Relaxed structures: Li4NiPdAs4

Films of Li4NiPdAs4 with (100) faces were cut to different thicknesses. Each has the bulk's composition, and bare surfaces. Indices refer to the conventional cell of the ordered crystal (C2/m). The in-plane lattice was held at the bulk's, and all atoms relaxed.

The (100) surface of Li4NiPdAs4 (C2/m), 6.3 Å film, relaxed in PBEsol (Quantum ESPRESSO):
10
Lattice="5.0567 0 0 0 5.3697 0 0 0 17.8241" pbc="T T F"
Li 1.157 2.685 6.654
As 3.809 1.254 7.33
As 3.809 4.116 7.33
Li 1.192 0 8.119
Pd 2.415 2.685 8.912
Ni 4.943 2.685 8.912
Li 3.638 0 9.706
As 1.021 1.254 10.494
As 1.021 4.116 10.494
Li 3.673 2.685 11.17

The (100) surface of Li4NiPdAs4 (C2/m), 12.6 Å film, relaxed in PBEsol (Quantum ESPRESSO):
20
Lattice="5.0567 0 0 0 5.3697 0 0 0 24.1139" pbc="T T F"
Li 1.118 2.685 6.655
As 3.806 1.245 7.327
As 3.806 4.125 7.327
Li 1.209 0 8.079
Pd 2.409 2.685 8.901
Ni 4.915 2.685 8.921
Li 3.603 0 9.763
As 0.999 1.256 10.43
As 0.999 4.114 10.43
Li 3.601 2.685 11.325
Li 1.116 0 12.789
As 3.717 1.429 13.684
As 3.717 3.941 13.684
Li 1.114 2.685 14.35
Pd 2.307 0 15.213
Ni 4.859 0 15.192
Li 3.508 2.685 16.035
As 0.911 1.44 16.786
As 0.911 3.93 16.786
Li 3.599 0 17.459

The (100) surface of Li4NiPdAs4 (C2/m), 18.9 Å film, relaxed in PBEsol (Quantum ESPRESSO):
30
Lattice="5.0567 0 0 0 5.3697 0 0 0 30.4036" pbc="T T F"
Li 1.135 2.685 6.651
As 3.817 1.245 7.324
As 3.817 4.124 7.324
Li 1.219 0 8.074
Pd 2.423 2.685 8.9
Ni 4.928 2.685 8.917
Li 3.615 0 9.758
As 1.013 1.255 10.425
As 1.013 4.115 10.425
Li 3.622 2.685 11.321
Li 1.088 0 12.788
As 3.711 1.439 13.683
As 3.711 3.93 13.683
Li 1.128 2.685 14.309
Pd 2.302 0 15.202
Ni 4.83 0 15.202
Li 3.476 2.685 16.094
As 0.892 1.439 16.72
As 0.892 3.93 16.72
Li 3.516 0 17.615
Li 0.981 2.685 19.083
As 3.591 1.255 19.979
As 3.591 4.115 19.979
Li 0.988 0 20.645
Pd 2.18 2.685 21.504
Ni 4.732 2.685 21.487
Li 3.384 0 22.33
As 0.786 1.245 23.08
As 0.786 4.124 23.08
Li 3.469 2.685 23.752
